Crystal record: TiNbMoCu (Pmmm)

This crystal was modelled from Ti2MoCu (P4/mmm) by making a 1 + 1 superlattice of Ti and Nb (100) planes.

How was it computed?
Structure relaxed by r2SCAN in the program VASP. Relaxed separately: PBEsol (VASP), the machine-learned potential PET-OMat-S and BEEF-vdW (VASP).

Computing times, on virtual CPUs of a shared AMD EPYC server
Method | k-points | One run
r2SCAN (VASP) | 12×6×6 | not given
r2SCAN (GPAW) | 12×6×6 | 7.8 min on 8 CPUs
PBEsol (VASP) | 12×6×6 | not given
BEEF-vdW (VASP) | 12×6×6 | not given
PET-OMat-S | n/a | under 1 s on 1 CPU
One run is the wall time to compute the 8-atom cell from scratch, at fixed geometry with those k-points, plus any analysis of its bands, orbitals and charges, which differs between methods.

BEEF-vdW is a GGA with nonlocal correlation for dispersion forces, fitted with surface chemistry in mind. The density of states is a broadened average over interpolated bands, and can be 20% or more from the value at the Fermi level itself.

Where are the atoms?
The crystal is orthorhombic, Pmmm (No. 47), with a = 3.230 Å, b = 5.939 Å, c = 6.452 Å. Its sites are Nb 2m (0, 0.253, 0); Ti 2n (0, 0.244, 1/2); Cu 2t (1/2, 1/2, 0.268); Mo 2s (1/2, 0, 0.250).

What does the calculation predict?
Method | Formation energy (eV/atom) | Volume per atom (Å³) | Bulk modulus (GPa) | Density of states within 0.4 eV of E_F (states/eV per atom)
r2SCAN | −0.072 | 15.47 | n/a | 0.84
PBEsol | −0.075 | 15.08 | n/a | 0.86
PET-OMat-S | −0.071 | 15.67 | 160 | n/a
BEEF-vdW | −0.063 | 15.78 | n/a | 0.91

It has no band gap in r2SCAN, and the states at the Fermi level are mainly Ti d, Nb d and Mo d.

What is known of its stability?
At 0 K, PET-OMat-S finds no imaginary vibration in a supercell of 16 atoms.